Relaxed structures from a DFT study of interstitial F in InAs (F-43m)

They can include metastable forms, forms that only their symmetry keeps from distorting, and reference structures, such as a clean host or a free molecule. Many lattices were held, and may come from another functional.

A supercell with the defect (32 As, 1 F and 32 In atoms, charge -1), relaxed in r2SCAN:
65
Lattice="0 12.2627 0 -12.2627 0 0 0 0 12.2627" pbc="T T T"
In -3.097 3.073 0.009
In -6.153 6.109 0.024
In -0.009 6.162 0.009
In -9.188 9.164 0.009
In -3.045 9.217 0.024
In -6.1 12.252 0.009
As -7.719 4.543 1.475
As -1.531 4.599 1.531
As -4.597 7.664 1.527
As -7.663 10.73 1.531
As -1.476 10.786 1.476
As -10.728 1.533 1.616
As -4.597 1.533 1.555
As -10.728 7.665 1.555
In -6.153 3.088 3.045
In -9.174 6.109 3.045
In -0.024 9.217 3.045
In -3.045 12.238 3.045
In -0.009 3.073 3.098
In -3.068 6.132 3.068
In -6.129 9.193 3.068
In -9.188 12.252 3.097
As -7.639 1.533 4.597
As -1.555 1.533 4.597
As -10.728 4.623 4.597
As -4.597 4.594 4.597
As -7.667 7.664 4.597
As -1.527 7.664 4.597
As -10.728 10.706 4.597
As -4.597 10.734 4.597
In -9.189 3.073 6.1
In -6.129 6.132 6.129
In -3.068 9.193 6.129
In -0.009 12.252 6.1
In -3.045 3.088 6.153
In -0.024 6.109 6.153
In -9.174 9.216 6.152
In -6.152 12.238 6.152
As -10.729 1.533 7.579
As -4.597 1.533 7.639
As -10.728 7.664 7.639
As -1.475 4.543 7.719
As -7.662 4.598 7.663
As -4.597 7.664 7.667
As -1.531 10.73 7.663
As -7.718 10.786 7.718
In -6.1 3.073 9.189
In -3.045 6.109 9.174
In -9.188 6.161 9.188
In -6.152 9.216 9.174
In -0.009 9.164 9.189
In -3.097 12.252 9.188
In -9.312 0.114 9.312
In -12.147 2.949 9.313
F -10.73 1.532 10.73
As -7.579 1.533 10.729
As -1.616 1.533 10.729
As -4.597 4.623 10.729
As -10.728 4.683 10.728
As -7.639 7.664 10.728
As -1.555 7.665 10.729
As -10.728 10.646 10.729
As -4.597 10.706 10.728
In -12.147 0.114 12.147
In -9.313 2.949 12.147

A supercell with the defect (108 As, 1 F and 108 In atoms, charge -1), relaxed in r2SCAN:
217
Lattice="0 18.3941 0 -18.3941 0 0 0 0 18.3941" pbc="T T T"
In -6.129 0.001 -0.001
In -9.199 3.065 -0.001
In -3.1 3.075 0.008
In -12.289 6.104 0.025
In -6.136 6.137 -0.001
In -0.009 6.165 0.009
In -15.329 9.194 -0.001
In -9.199 9.194 0.003
In -3.071 9.202 0
In -12.257 12.258 -0.001
In -6.126 12.267 0.002
In 0.001 12.265 -0.001
In -15.318 15.295 0.008
In -9.192 15.323 -0.001
In -3.036 15.358 0.023
In -12.229 18.385 0.009
As -10.722 1.537 1.549
As -4.607 1.527 1.549
As -13.856 4.538 1.474
As -7.665 4.599 1.534
As -1.529 4.595 1.529
As -16.856 7.672 1.549
As -10.737 7.657 1.53
As -4.599 7.664 1.535
As -13.794 10.729 1.534
As -7.663 10.731 1.533
As -1.534 10.73 1.534
As -16.866 13.787 1.548
As -10.73 13.795 1.535
As -4.59 13.804 1.528
As -13.799 16.865 1.529
As -7.664 16.86 1.533
As -1.468 16.926 1.468
As -16.861 1.534 1.623
In -12.289 3.089 3.039
In -15.305 6.105 3.039
In -0.023 15.358 3.036
In -3.036 18.371 3.036
In -9.192 0 3.071
In -6.135 3.065 3.071
In -0.009 3.076 3.1
In -9.202 6.131 3.065
In -3.06 6.126 3.06
In -12.263 9.192 3.066
In -6.13 9.198 3.066
In 0.001 9.201 3.071
In -15.328 12.258 3.07
In -9.196 12.263 3.066
In -3.064 12.269 3.064
In -12.268 15.334 3.06
In -6.125 15.33 3.064
In -15.318 18.386 3.1
As -13.779 1.538 4.607
As -7.664 1.532 4.606
As -1.549 1.527 4.607
As -16.856 4.615 4.608
As -10.737 4.594 4.592
As -4.599 4.601 4.599
As -13.799 7.657 4.592
As -7.665 7.664 4.598
As -1.535 7.664 4.599
As -16.861 10.729 4.605
As -10.729 10.728 4.598
As -4.597 10.732 4.597
As -13.793 13.795 4.599
As -7.662 13.796 4.597
As -1.528 13.804 4.59
As -16.866 16.845 4.607
As -10.73 16.858 4.599
As -4.59 16.866 4.59
In -12.257 0 6.136
In 0.001 0.001 6.129
In -15.328 3.066 6.129
In -9.2 3.068 6.129
In -3.071 3.065 6.136
In -12.263 6.131 6.127
In -6.131 6.133 6.131
In 0.001 6.137 6.136
In -15.325 9.194 6.129
In -9.196 9.197 6.131
In -3.066 9.198 6.13
In -12.26 12.263 6.131
In -6.13 12.264 6.13
In -0.002 12.267 6.126
In -15.328 15.323 6.135
In -9.196 15.327 6.13
In -3.064 15.33 6.125
In -6.126 18.391 6.127
As -16.861 1.533 7.665
As -10.723 1.532 7.665
As -4.605 1.532 7.664
As -13.794 4.599 7.665
As -7.664 4.599 7.664
As -1.534 4.599 7.665
As -16.861 7.671 7.665
As -10.73 7.663 7.663
As -4.598 7.664 7.665
As -13.794 10.729 7.664
As -7.663 10.73 7.663
As -1.533 10.73 7.663
As -16.861 13.788 7.664
As -10.73 13.796 7.666
As -4.597 13.796 7.662
As -13.794 16.86 7.665
As -7.663 16.86 7.663
As -1.533 16.86 7.664
In -15.328 0 9.199
In -3.071 0 9.193
In -12.258 3.064 9.194
In -6.129 3.068 9.2
In 0.001 3.065 9.199
In -15.329 6.136 9.194
In -9.197 6.132 9.197
In -3.065 6.131 9.202
In -12.261 9.196 9.197
In -6.131 9.197 9.196
In -0.003 9.194 9.199
In -15.325 12.265 9.2
In -9.197 12.262 9.197
In -3.066 12.263 9.196
In -12.263 15.328 9.201
In -6.13 15.327 9.196
In 0.001 15.323 9.192
In -9.2 18.39 9.2
As -13.781 1.527 10.723
As -7.665 1.532 10.723
As -1.549 1.537 10.722
As -16.867 4.613 10.723
As -10.73 4.6 10.73
As -4.592 4.594 10.737
As -13.794 7.664 10.73
As -7.663 7.663 10.73
As -1.53 7.657 10.737
As -16.861 10.729 10.723
As -10.73 10.731 10.73
As -4.598 10.728 10.729
As -13.799 13.802 10.737
As -7.666 13.796 10.73
As -1.535 13.795 10.729
As -16.856 16.845 10.722
As -10.737 16.864 10.737
As -4.599 16.858 10.729
In -15.32 3.074 12.231
In -0.009 18.385 12.229
In -6.136 0 12.257
In -9.194 3.065 12.258
In -3.039 3.089 12.289
In -12.268 6.126 12.268
In -6.127 6.131 12.263
In -0.025 6.105 12.29
In -15.329 9.2 12.258
In -9.197 9.196 12.261
In -3.066 9.192 12.263
In -12.263 12.267 12.263
In -6.131 12.263 12.26
In 0.001 12.258 12.257
In -9.201 15.328 12.263
In -3.06 15.334 12.268
In -15.305 15.355 12.289
In -12.29 18.37 12.29
As -16.862 1.532 13.711
As -10.723 1.527 13.781
As -4.607 1.538 13.779
As -13.8 4.594 13.8
As -7.665 4.599 13.794
As -16.867 7.671 13.781
As -10.73 7.664 13.794
As -4.592 7.657 13.799
As -13.794 10.729 13.794
As -7.664 10.729 13.794
As -1.534 10.729 13.794
As -16.856 13.787 13.779
As -10.737 13.802 13.799
As -4.599 13.795 13.793
As -7.665 16.86 13.794
As -1.529 16.864 13.799
As -1.474 4.538 13.856
As -13.856 16.92 13.856
In -9.199 0 15.328
In -12.231 3.074 15.32
In -6.129 3.066 15.328
In -9.194 6.136 15.329
In -3.039 6.105 15.305
In -15.32 6.163 15.32
In -12.258 9.2 15.329
In -6.129 9.194 15.325
In 0 9.194 15.329
In -15.328 12.265 15.328
In -9.2 12.265 15.325
In -3.071 12.258 15.328
In -6.135 15.323 15.328
In -0.008 15.294 15.318
In -12.289 15.355 15.305
In -3.1 18.385 15.318
In -15.445 0.116 15.446
In -18.278 2.949 15.446
F -16.865 1.529 16.865
As -13.71 1.532 16.862
As -7.664 1.533 16.861
As -1.623 1.533 16.86
As -10.723 4.613 16.867
As -4.608 4.615 16.856
As -16.862 4.684 16.862
As -13.781 7.671 16.867
As -7.665 7.671 16.861
As -1.549 7.672 16.856
As -16.861 10.729 16.861
As -10.723 10.729 16.861
As -4.605 10.729 16.861
As -13.779 13.787 16.856
As -7.664 13.788 16.861
As -1.549 13.787 16.866
As -16.861 16.772 16.861
As -10.722 16.845 16.856
As -4.607 16.845 16.866
In -18.27 0.124 18.27
In -15.446 2.949 18.278

A supercell with the defect (32 As, 1 F and 32 In atoms, charge -1), relaxed in HSE06 with r2SCAN's correction to the forces for the k-mesh:
65
Lattice="0 12.2189 0 -12.2189 0 0 0 0 12.2189" pbc="T T T"
In -3.084 3.06 0.007
In -6.128 6.089 0.022
In -0.007 6.138 0.007
In -9.157 9.135 0.006
In -3.036 9.182 0.02
In -6.08 12.212 0.007
As -4.581 1.528 1.548
As -7.686 4.532 1.476
As -1.525 4.581 1.525
As -10.689 7.637 1.548
As -4.58 7.637 1.522
As -7.635 10.692 1.525
As -1.477 10.741 1.477
As -10.69 1.527 1.606
In -6.129 3.075 3.036
In -9.143 6.089 3.036
In -0.021 9.182 3.035
In -3.036 12.197 3.036
In -0.006 3.06 3.084
In -3.056 6.109 3.056
In -6.107 9.16 3.056
In -9.156 12.21 3.083
As -7.614 1.527 4.581
As -1.548 1.528 4.581
As -10.691 4.604 4.581
As -4.581 4.579 4.581
As -7.639 7.637 4.581
As -1.522 7.637 4.58
As -10.69 10.67 4.581
As -4.581 10.695 4.581
In -9.158 3.06 6.08
In -3.036 3.075 6.129
In -6.107 6.11 6.108
In -0.022 6.09 6.128
In -9.144 9.181 6.128
In -3.056 9.161 6.108
In -6.128 12.196 6.128
In -0.007 12.212 6.08
As -10.69 1.527 7.558
As -4.581 1.527 7.614
As -7.636 4.581 7.635
As -10.691 7.636 7.614
As -4.581 7.637 7.64
As -1.525 10.692 7.635
As -1.476 4.532 7.686
As -7.684 10.739 7.684
In -3.036 6.089 9.143
In -6.128 9.181 9.145
In -6.081 3.06 9.158
In -9.156 6.137 9.156
In -0.006 9.135 9.158
In -3.083 12.211 9.156
In -9.266 0.101 9.266
In -12.113 2.948 9.271
F -10.693 1.527 10.693
As -7.558 1.527 10.69
As -1.606 1.527 10.69
As -4.581 4.604 10.691
As -10.69 4.662 10.69
As -7.614 7.636 10.691
As -1.548 7.637 10.69
As -10.69 10.614 10.69
As -4.58 10.671 10.69
In -12.114 0.105 12.114
In -9.271 2.948 12.113

A supercell with the defect (32 As, 1 F and 32 In atoms, charge -1), relaxed in PBEsol with r2SCAN's correction to the forces for the k-mesh:
65
Lattice="0 12.2452 0 -12.2452 0 0 0 0 12.2452" pbc="T T T"
In -3.095 3.069 0.009
In -6.143 6.101 0.026
In -0.009 6.154 0.01
In -9.176 9.15 0.008
In -3.04 9.205 0.024
In -6.09 12.236 0.009
As -7.71 4.534 1.472
As -1.528 4.59 1.529
As -4.59 7.654 1.525
As -7.653 10.715 1.528
As -1.469 10.775 1.469
As -10.713 1.531 1.614
As -4.592 1.531 1.556
As -10.714 7.653 1.555
In -6.144 3.086 3.042
In -9.159 6.101 3.041
In -0.025 9.205 3.039
In -3.039 12.219 3.039
In -0.008 3.069 3.095
In -3.062 6.123 3.062
In -6.121 9.181 3.063
In -9.174 12.234 3.094
As -7.627 1.531 4.591
As -1.555 1.531 4.592
As -10.714 4.618 4.592
As -4.591 4.589 4.591
As -7.656 7.653 4.59
As -1.525 7.654 4.59
As -10.714 10.69 4.591
As -4.59 10.719 4.59
In -9.176 3.069 6.09
In -3.042 3.086 6.144
In -6.122 6.123 6.121
In -0.026 6.101 6.143
In -9.161 9.202 6.143
In -3.063 9.182 6.121
In -6.142 12.219 6.142
In -0.009 12.236 6.09
As -10.713 1.53 7.571
As -4.591 1.531 7.627
As -10.714 7.653 7.628
As -1.472 4.534 7.71
As -7.653 4.59 7.653
As -4.59 7.653 7.656
As -1.528 10.715 7.653
As -7.707 10.768 7.707
In -6.09 3.069 9.176
In -3.041 6.1 9.159
In -9.174 6.153 9.174
In -0.008 9.15 9.176
In -6.142 9.202 9.161
In -3.094 12.235 9.174
In -9.29 0.105 9.29
In -12.133 2.949 9.297
F -10.717 1.528 10.718
As -7.57 1.53 10.713
As -1.614 1.531 10.713
As -4.591 4.618 10.714
As -10.713 4.676 10.713
As -7.628 7.652 10.714
As -1.555 7.653 10.714
As -10.712 10.632 10.712
As -4.591 10.69 10.714
In -12.13 0.115 12.13
In -9.296 2.949 12.133
